Relaxed structures: ZrTi5N6

A uniaxial stress strained ZrTi5N6 along [100]. Positive strain is tensile. Indices refer to the conventional cell of the ordered crystal (C2/m). On the cubic axes of the simpler crystal in which Ti and Zr aren't told apart, [100] is of the type <552>. The atoms and the rest of the lattice relaxed, so that the only stress is the imposed one.

ZrTi5N6 (C2/m), relaxed in PBE (VASP):
{"group": "C2/m", "cell": {"a": 15.84, "b": 3.053, "c": 5.287, "beta": 109.43}, "sites": [["N", "4i", 0.0861, 0, 0.4278], ["N", "4i", 0.0888, 0.5, 0.9134], ["N", "4i", 0.2494, 0, 0.2506], ["Ti", "2d", 0, 0.5, 0.5], ["Ti", "4i", 0.1685, 0, 0.8316], ["Ti", "4i", 0.1696, 0.5, 0.3399], ["Zr", "2a", 0, 0, 0]]}

ZrTi5N6 (C2/m), -1.2% uniaxial strain along [100], relaxed in PBE (VASP):
{"group": "C2/m", "cell": {"a": 15.65, "b": 3.064, "c": 5.293, "beta": 109.24}, "sites": [["N", "4i", 0.086, 0, 0.4277], ["N", "4i", 0.0887, 0.5, 0.9131], ["N", "4i", 0.2493, 0, 0.2505], ["Ti", "2d", 0, 0.5, 0.5], ["Ti", "4i", 0.1687, 0, 0.8312], ["Ti", "4i", 0.1696, 0.5, 0.3405], ["Zr", "2a", 0, 0, 0]]}

ZrTi5N6 (C2/m), +1.2% uniaxial strain along [100], relaxed in PBE (VASP):
{"group": "C2/m", "cell": {"a": 15.958, "b": 3.042, "c": 5.282, "beta": 108.91}, "sites": [["N", "4i", 0.0862, 0, 0.7446], ["N", "4i", 0.0888, 0.5, 0.2639], ["N", "4i", 0.2495, 0, 0.2482], ["Ti", "2d", 0, 0.5, 0.5], ["Ti", "4i", 0.1684, 0, 0.5049], ["Ti", "4i", 0.1695, 0.5, 0.9997], ["Zr", "2a", 0, 0, 0]]}

ZrTi5N6 (C2/m), +2.4% uniaxial strain along [100], relaxed in PBE (VASP):
{"group": "C2/m", "cell": {"a": 16.06, "b": 3.031, "c": 5.277, "beta": 108.26}, "sites": [["N", "4i", 0.0864, 0, 0.7448], ["N", "4i", 0.0889, 0.5, 0.2637], ["N", "4i", 0.2496, 0, 0.2483], ["Ti", "2d", 0, 0.5, 0.5], ["Ti", "4i", 0.1683, 0, 0.5044], ["Ti", "4i", 0.1695, 0.5, 0.0001], ["Zr", "2a", 0, 0, 0]]}

ZrTi5N6 (C2/m), +2.4% uniaxial strain along [100], other dimensions held, relaxed in PBE (VASP):
{"group": "C2/m", "cell": {"a": 16.082, "b": 3.053, "c": 5.301, "beta": 108.46}, "sites": [["N", "4i", 0.0863, 0, 0.7448], ["N", "4i", 0.0887, 0.5, 0.2634], ["N", "4i", 0.2496, 0, 0.2483], ["Ti", "2d", 0, 0.5, 0.5], ["Ti", "4i", 0.1682, 0, 0.5045], ["Ti", "4i", 0.1697, 0.5, 0.0001], ["Zr", "2a", 0, 0, 0]]}
